Relaxed structures: CoIn4

In CoIn4, one In atom in 28 (12-fold site) was replaced by Ga or Cd. All runs used one cell of 35 atoms, in which the atoms and the lattice relaxed.

CoIn4 (R-3m), relaxed in r2SCAN (our DFT code):
{"group": "R-3m", "cell": {"a": 6.984, "c": 8.632}, "sites": [["Co", "3a", 0, 0, 0], ["In", "3b", 0, 0, 0.5], ["In", "9d", 0, 0.5, 0.5]]}

CoIn4 (R-3m), relaxed in PBEsol (our DFT code):
{"group": "R-3m", "cell": {"a": 6.935, "c": 8.558}, "sites": [["Co", "3a", 0, 0, 0], ["In", "3b", 0, 0, 0.5], ["In", "9d", 0, 0.5, 0.5]]}

CoIn4 (R-3m), relaxed in SG4 (VASP):
{"group": "R-3m", "cell": {"a": 6.929, "c": 8.552}, "sites": [["Co", "3a", 0, 0, 0], ["In", "3b", 0, 0, 0.5], ["In", "9d", 0, 0.5, 0.5]]}

CoIn4 (R-3m), relaxed in r2SCAN+rVV10 (our DFT code):
{"group": "R-3m", "cell": {"a": 6.945, "c": 8.588}, "sites": [["Co", "3a", 0, 0, 0], ["In", "3b", 0, 0, 0.5], ["In", "9d", 0, 0.5, 0.5]]}

CoIn4 (R-3m), relaxed in HSE06 (our DFT code):
{"group": "R-3m", "cell": {"a": 6.979, "c": 8.613}, "sites": [["Co", "3a", 0, 0, 0], ["In", "3b", 0, 0, 0.5], ["In", "9d", 0, 0.5, 0.5]]}

Ga substituting for In (12-fold site) in CoIn4 (R-3m), 1 in 28, relaxed in r2SCAN (our DFT code):
{"group": "R-3", "cell": {"a": 18.45, "c": 8.62}, "sites": [["Co", "3b", 0, 0, 0.5], ["Co", "18f", 0.0476, 0.8096, 0.1666], ["Ga", "3a", 0, 0, 0], ["In", "9e", 0, 0.5, 0], ["In", "18f", 0.0233, 0.4044, 0.3346], ["In", "18f", 0.0237, 0.906, 0.3297], ["In", "18f", 0.0488, 0.8106, 0.6637], ["In", "18f", 0.0703, 0.2116, 0.0006]]}

Ga substituting for In (12-fold site) in CoIn4 (R-3m), 1 in 28, relaxed in PBEsol (our DFT code):
{"group": "R-3", "cell": {"a": 18.323, "c": 8.546}, "sites": [["Co", "3b", 0, 0, 0.5], ["Co", "18f", 0.0476, 0.8096, 0.1666], ["Ga", "3a", 0, 0, 0], ["In", "9e", 0, 0.5, 0], ["In", "18f", 0.0233, 0.4046, 0.3346], ["In", "18f", 0.0236, 0.9058, 0.33], ["In", "18f", 0.0484, 0.8099, 0.6639], ["In", "18f", 0.0704, 0.2117, 0.0005]]}

Ga substituting for In (12-fold site) in CoIn4 (R-3m), 1 in 28, relaxed in SG4 (VASP):
{"group": "R-3", "cell": {"a": 18.305, "c": 8.54}, "sites": [["Co", "3b", 0, 0, 0.5], ["Co", "18f", 0.0476, 0.8096, 0.1666], ["Ga", "3a", 0, 0, 0], ["In", "9e", 0, 0.5, 0], ["In", "18f", 0.0233, 0.4047, 0.3349], ["In", "18f", 0.0236, 0.9059, 0.3299], ["In", "18f", 0.0482, 0.8098, 0.6639], ["In", "18f", 0.0704, 0.2116, 0.0005]]}

Ga substituting for In (12-fold site) in CoIn4 (R-3m), 1 in 28, relaxed in r2SCAN+rVV10 (our DFT code):
{"group": "R-3", "cell": {"a": 18.347, "c": 8.576}, "sites": [["Co", "3b", 0, 0, 0.5], ["Co", "18f", 0.0476, 0.8095, 0.1666], ["Ga", "3a", 0, 0, 0], ["In", "9e", 0, 0.5, 0], ["In", "18f", 0.0233, 0.4044, 0.3347], ["In", "18f", 0.0238, 0.906, 0.3297], ["In", "18f", 0.0488, 0.8105, 0.6637], ["In", "18f", 0.0703, 0.2116, 0.0006]]}

Ga substituting for In (12-fold site) in CoIn4 (R-3m), 1 in 28, relaxed in HSE06 (our DFT code):
{"group": "R-3", "cell": {"a": 18.435, "c": 8.6}, "sites": [["Co", "3b", 0, 0, 0.5], ["Co", "18f", 0.0476, 0.8096, 0.1665], ["Ga", "3a", 0, 0, 0], ["In", "9e", 0, 0.5, 0], ["In", "18f", 0.0234, 0.4044, 0.3343], ["In", "18f", 0.0238, 0.9059, 0.3302], ["In", "18f", 0.0487, 0.8104, 0.6646], ["In", "18f", 0.0704, 0.212, 0.0006]]}

Cd substituting for In (12-fold site) in CoIn4 (R-3m), 1 in 28, relaxed in r2SCAN (our DFT code):
{"group": "R-3", "cell": {"a": 18.486, "c": 8.623}, "sites": [["Cd", "3a", 0, 0, 0], ["Co", "3b", 0, 0, 0.5], ["Co", "18f", 0.0478, 0.8095, 0.1665], ["In", "9e", 0, 0.5, 0], ["In", "18f", 0.0234, 0.4042, 0.3343], ["In", "18f", 0.0238, 0.906, 0.3297], ["In", "18f", 0.0498, 0.8103, 0.6629], ["In", "18f", 0.0702, 0.2114, 0.0007]]}

Cd substituting for In (12-fold site) in CoIn4 (R-3m), 1 in 28, relaxed in PBEsol (our DFT code):
{"group": "R-3", "cell": {"a": 18.36, "c": 8.544}, "sites": [["Cd", "3a", 0, 0, 0], ["Co", "3b", 0, 0, 0.5], ["Co", "18f", 0.0478, 0.8095, 0.1665], ["In", "9e", 0, 0.5, 0], ["In", "18f", 0.0235, 0.4046, 0.3346], ["In", "18f", 0.0237, 0.9059, 0.3296], ["In", "18f", 0.0489, 0.8093, 0.6631], ["In", "18f", 0.0702, 0.2113, 0.0005]]}

Cd substituting for In (12-fold site) in CoIn4 (R-3m), 1 in 28, relaxed in SG4 (VASP):
{"group": "R-3", "cell": {"a": 18.343, "c": 8.538}, "sites": [["Cd", "3a", 0, 0, 0], ["Co", "3b", 0, 0, 0.5], ["Co", "18f", 0.0478, 0.8095, 0.1666], ["In", "9e", 0, 0.5, 0], ["In", "18f", 0.0234, 0.4047, 0.3347], ["In", "18f", 0.0236, 0.9058, 0.3297], ["In", "18f", 0.0486, 0.8092, 0.663], ["In", "18f", 0.0702, 0.2113, 0.0004]]}

Cd substituting for In (12-fold site) in CoIn4 (R-3m), 1 in 28, relaxed in r2SCAN+rVV10 (our DFT code):
{"group": "R-3", "cell": {"a": 18.381, "c": 8.578}, "sites": [["Cd", "3a", 0, 0, 0], ["Co", "3b", 0, 0, 0.5], ["Co", "18f", 0.0478, 0.8095, 0.1665], ["In", "9e", 0, 0.5, 0], ["In", "18f", 0.0234, 0.4042, 0.3342], ["In", "18f", 0.0239, 0.906, 0.3297], ["In", "18f", 0.05, 0.8103, 0.6633], ["In", "18f", 0.0701, 0.2113, 0.0007]]}

Cd substituting for In (12-fold site) in CoIn4 (R-3m), 1 in 28, relaxed in HSE06 (our DFT code):
{"group": "R-3", "cell": {"a": 18.486, "c": 8.592}, "sites": [["Cd", "3a", 0, 0, 0], ["Co", "3b", 0, 0, 0.5], ["Co", "18f", 0.0478, 0.8095, 0.1666], ["In", "9e", 0, 0.5, 0], ["In", "18f", 0.0235, 0.4041, 0.3339], ["In", "18f", 0.0238, 0.9059, 0.3297], ["In", "18f", 0.0493, 0.81, 0.6633], ["In", "18f", 0.0704, 0.2119, 0.0005]]}
